Relaxed structures: Ba2OTe

Biaxial strain was applied to Ba2OTe in the (11-20) plane. Positive strain is tensile. Indices refer to the conventional cell of the ordered crystal (R-3m). The atoms and the rest of the lattice relaxed, so that the only stress is the imposed one.

Ba2OTe (R-3m), relaxed in PBE (VASP):
{"group": "R-3m", "cell": {"a": 4.383, "c": 22.487}, "sites": [["Ba", "6c", 0, 0, 0.2676], ["O", "3a", 0, 0, 0], ["Te", "3b", 0, 0, 0.5]]}

Ba2OTe (R-3m), -0.75% biaxial strain in the (11-20) plane, relaxed in PBE (VASP):
{"group": "C2/m", "cell": {"a": 7.535, "b": 4.438, "c": 7.852, "beta": 108.66}, "sites": [["Ba", "4i", 0.2385, 0.5, 0.1968], ["O", "2a", 0, 0, 0], ["Te", "2d", 0, 0.5, 0.5]]}

Ba2OTe (R-3m), +0.75% biaxial strain in the (11-20) plane, relaxed in PBE (VASP):
{"group": "C2/m", "cell": {"a": 7.649, "b": 4.335, "c": 7.971, "beta": 108.66}, "sites": [["Ba", "4i", 0.2268, 0.5, 0.1977], ["O", "2a", 0, 0, 0], ["Te", "2d", 0, 0.5, 0.5]]}

Ba2OTe (R-3m), +1.5% biaxial strain in the (11-20) plane, relaxed in PBE (VASP):
{"group": "C2/m", "cell": {"a": 7.706, "b": 4.295, "c": 8.03, "beta": 108.66}, "sites": [["Ba", "4i", 0.222, 0.5, 0.1983], ["O", "2a", 0, 0, 0], ["Te", "2d", 0, 0.5, 0.5]]}

Ba2OTe (R-3m), +1.5% biaxial strain in the (11-20) plane, other dimensions held, relaxed in PBE (VASP):
{"group": "C2/m", "cell": {"a": 7.706, "b": 4.383, "c": 8.03, "beta": 108.66}, "sites": [["Ba", "4i", 0.2277, 0.5, 0.1986], ["O", "2a", 0, 0, 0], ["Te", "2d", 0, 0.5, 0.5]]}
